Computed properties of Ga4BN2As3 (R3m)

Ga4BN2As3 was modelled from Ga4BN2P3 (R3m; itself made from GaP by substitution) by replacing P by As.

We optimised the atoms and lattice with plane-wave r2SCAN in VASP, keeping the symmetry. For comparison we relaxed it with PBEsol (VASP) and the machine-learned potential PET-OMAD-S.

Computing times, on virtual CPUs of a shared AMD EPYC server
Method | k-points | One run
r2SCAN (VASP) | 10×10×10 | 3.4 min on 12 CPUs
PBEsol (VASP) | 10×10×10 | 3.3 min on 6 CPUs
MS-PBEl (VASP) | 10×10×10 | 3.9 min on 8 CPUs
PET-OMAD-S | n/a | under 1 s on 1 CPU
One run is the wall time to compute the 10-atom cell from scratch, at fixed geometry with those k-points, plus any analysis of its bands, orbitals and charges, which differs between methods.

A machine-learned potential finds that this structure, once disturbed, distorts and gains at least 411 meV per atom. The density of states is a broadened average over interpolated bands, and can be 20% or more from the value at the Fermi level itself.

data_Ga4BN2As3
_symmetry_space_group_name_H-M 'R3m'
_symmetry_Int_Tables_number 160
_cell_length_a 3.636
_cell_length_b 3.636
_cell_length_c 44.428
_cell_angle_alpha 90
_cell_angle_beta 90
_cell_angle_gamma 120
loop_
_atom_site_label
_atom_site_fract_x
_atom_site_fract_y
_atom_site_fract_z
B1 0 0 0.9953
N1 0 0 0.851
N2 0 0 0.6519
As1 0 0 0.0406
As2 0 0 0.4505
As3 0 0 0.2513
Ga1 0 0 0.3966
Ga2 0 0 0.8074
Ga3 0 0 0.1968
Ga4 0 0 0.6087

Method | Formation energy (eV/atom) | Volume per atom (Å³) | Density of states at E_F (states/eV per atom)
r2SCAN | 0.191 | 16.96 | 0.12
PBEsol | 0.251 | 16.77 | 0.16
PET-OMAD-S | 0.241 | 16.73 | n/a

It has no band gap in r2SCAN.

At 0 K, PET-OMAD-S finds it unstable, with imaginary vibration at the zone centre (down to 291i cm⁻¹). In r2SCAN it is unstable against its elements.